Sn8GePb7 (P-4)

Sn8GePb7 was modelled from Sn8GeSi7 (P-4; itself made from GeSi7 by substitution) by replacing Si by Pb.

We optimised the atoms and lattice with plane-wave r2SCAN in VASP, keeping the symmetry. For comparison we relaxed it with PBEsol (VASP) and the machine-learned potential PET-OMat-S.

Computing times, on virtual CPUs of a shared Intel Xeon server
Method | k-points | One run
r2SCAN (VASP) | 5×5×2 | not given
r2SCAN (GPAW) | 5×5×2 | 7.4 min on 8 CPUs
PBEsol (VASP) | 5×5×2 | not given
mBEEF (VASP) | 5×5×2 | not given
HSE06 (VASP) | 3×3×1 | not given
PET-OMat-S | n/a | under 1 s on 1 CPU
One run is the wall time to compute the 16-atom cell from scratch, at fixed geometry with those k-points, plus any analysis of its bands, orbitals and charges, which differs between methods.

The density of states is a broadened average over interpolated bands, and can be 20% or more from the value at the Fermi level itself.

data_Sn8GePb7
_symmetry_space_group_name_H-M 'P-4'
_symmetry_Int_Tables_number 81
_cell_length_a 6.682
_cell_length_b 6.682
_cell_length_c 13.386
_cell_angle_alpha 90
_cell_angle_beta 90
_cell_angle_gamma 90
loop_
_atom_site_label
_atom_site_fract_x
_atom_site_fract_y
_atom_site_fract_z
Pb1 0.235 0.7531 0.1196
Pb2 0.5 0 0.2498
Pb3 0.5 0.5 0.5
Ge1 0 0 0
Sn1 0.5 0.5 0
Sn2 0 0.5 0.2533
Sn3 0.2446 0.2502 0.3755
Sn4 0 0 0.5

Property | r2SCAN | PBEsol | PET-OMat-S
Formation energy (eV/atom) | 0.120 | 0.177 | 0.152
Volume per atom (Å³) | 37.35 | 36.79 | 38.85
Density of states within 0.4 eV of E_F (states/eV per atom) | 0.17 | 0.21 | n/a

It has no band gap in r2SCAN, and the states at the Fermi level are mainly Sn p and Pb p.

At 0 K, PET-OMat-S finds a vibration that is very soft or unstable. In r2SCAN it is unstable against its elements.